Relaxed structures: VSn4

A uniaxial stress strained VSn4 along [100]. Positive strain is tensile. The atoms and the rest of the lattice relaxed, so that the only stress is the imposed one.

VSn4 (I-42m), -1% uniaxial strain along [100], spin-polarized, relaxed in PBEsol (VASP):
{"group": "I222", "cell": {"a": 5.98, "b": 6.076, "c": 6.483}, "sites": [["Sn", "8k", 0.2179, 0.2085, 0.3173], ["V", "2a", 0, 0, 0]]}

VSn4 (I-42m), +1% uniaxial strain along [100], spin-polarized, relaxed in PBEsol (VASP):
{"group": "I222", "cell": {"a": 6.005, "b": 6.101, "c": 6.465}, "sites": [["Sn", "8k", 0.2189, 0.2092, 0.6839], ["V", "2a", 0, 0, 0]]}

VSn4 (I-42m), +2% uniaxial strain along [100], spin-polarized, relaxed in PBEsol (VASP):
{"group": "I222", "cell": {"a": 5.966, "b": 6.161, "c": 6.443}, "sites": [["Sn", "8k", 0.2252, 0.2038, 0.684], ["V", "2a", 0, 0, 0]]}

VSn4 (I-42m), +2% uniaxial strain along [100], other dimensions held, spin-polarized, relaxed in PBEsol (VASP):
{"group": "I222", "cell": {"a": 6.04, "b": 6.161, "c": 6.477}, "sites": [["Sn", "8k", 0.2214, 0.2094, 0.6862], ["V", "2a", 0, 0, 0]]}
